Relaxed structures: ZrPtGe4

In ZrPtGe4, every Pt atom was replaced by Ni or Pd. Each began in the structure of ZrPtGe4, and the atoms and the lattice relaxed within its symmetry.

ZrPtGe4 (P2/m), unstable to distortion according to a learned potential, relaxed in r2SCAN (GPAW) (doubtful: it relaxed to a cell whose proportions differ from the given one's by over 8%):
{"group": "P2/m", "cell": {"a": 5.241, "b": 3.177, "c": 6.886, "beta": 92.28}, "sites": [["Ge", "2m", 0.4293, 0, 0.8238], ["Ge", "2n", 0.0199, 0.5, 0.295], ["Pt", "1a", 0, 0, 0], ["Zr", "1h", 0.5, 0.5, 0.5]]}
